Relaxed structures: InGaPAs

In InGaPAs, every P atom was replaced by N or Sb. Each began in the structure of InGaPAs, and the atoms and the lattice relaxed within its symmetry.

InGaNAs (R3m), relaxed in PBE (VASP):
{"group": "R3m", "cell": {"a": 3.789, "c": 38.318}, "sites": [["As", "3a", 0, 0, 0.243], ["As", "3a", 0, 0, 0.9989], ["Ga", "3a", 0, 0, 0.1775], ["Ga", "3a", 0, 0, 0.9345], ["In", "3a", 0, 0, 0.4407], ["In", "3a", 0, 0, 0.7005], ["N", "3a", 0, 0, 0.4979], ["N", "3a", 0, 0, 0.7569]]}

InGaNAs (R3m), relaxed in r2SCAN (VASP):
{"group": "R3m", "cell": {"a": 3.749, "c": 37.73}, "sites": [["As", "3a", 0, 0, 0.2432], ["As", "3a", 0, 0, 0.9988], ["Ga", "3a", 0, 0, 0.1779], ["Ga", "3a", 0, 0, 0.9346], ["In", "3a", 0, 0, 0.4406], ["In", "3a", 0, 0, 0.7], ["N", "3a", 0, 0, 0.4981], ["N", "3a", 0, 0, 0.7568]]}

InGaSbAs (R3m), relaxed in PBE (VASP):
{"group": "R3m", "cell": {"a": 4.386, "c": 43.107}, "sites": [["As", "3a", 0, 0, 0.0066], ["As", "3a", 0, 0, 0.7479], ["Ga", "3a", 0, 0, 0.0645], ["Ga", "3a", 0, 0, 0.8058], ["In", "3a", 0, 0, 0.3193], ["In", "3a", 0, 0, 0.5595], ["Sb", "3a", 0, 0, 0.2529], ["Sb", "3a", 0, 0, 0.4935]]}

InGaSbAs (R3m), relaxed in r2SCAN (VASP):
{"group": "R3m", "cell": {"a": 4.328, "c": 42.573}, "sites": [["As", "3a", 0, 0, 0.2522], ["As", "3a", 0, 0, 0.9933], ["Ga", "3a", 0, 0, 0.1943], ["Ga", "3a", 0, 0, 0.9355], ["In", "3a", 0, 0, 0.4405], ["In", "3a", 0, 0, 0.6806], ["Sb", "3a", 0, 0, 0.5066], ["Sb", "3a", 0, 0, 0.7469]]}
